Relaxed structures: Zr5CuPb3

In Zr5CuPb3, one Cu atom in 4 was replaced by Ni or Au. All runs used one cell of 36 atoms, in which the atoms and the lattice relaxed.

Ni substituting for Cu in Zr5CuPb3 (P63/mcm), 1 in 4, relaxed in PBE:
{"group": "P-31m", "cell": {"a": 8.782, "c": 11.913}, "sites": [["Cu", "1b", 0, 0, 0.5], ["Cu", "2e", 0, 0, 0.2531], ["Ni", "1a", 0, 0, 0], ["Pb", "6k", 0, 0.3856, 0.3746], ["Pb", "6k", 0, 0.3911, 0.8741], ["Zr", "2c", "1/3", "2/3", 0], ["Zr", "2d", "1/3", "2/3", 0.5], ["Zr", "4h", "1/3", "2/3", 0.2507], ["Zr", "6k", 0, 0.2506, 0.121], ["Zr", "6k", 0, 0.2599, 0.6248]]}

Au substituting for Cu in Zr5CuPb3 (P63/mcm), 1 in 4, relaxed in PBE:
{"group": "P-31m", "cell": {"a": 8.807, "c": 11.948}, "sites": [["Au", "1a", 0, 0, 0], ["Cu", "1b", 0, 0, 0.5], ["Cu", "2e", 0, 0, 0.2461], ["Pb", "6k", 0, 0.3838, 0.8753], ["Pb", "6k", 0, 0.3882, 0.3766], ["Zr", "2c", "1/3", "2/3", 0], ["Zr", "2d", "1/3", "2/3", 0.5], ["Zr", "4h", "1/3", "2/3", 0.2498], ["Zr", "6k", 0, 0.2563, 0.6249], ["Zr", "6k", 0, 0.2676, 0.1304]]}
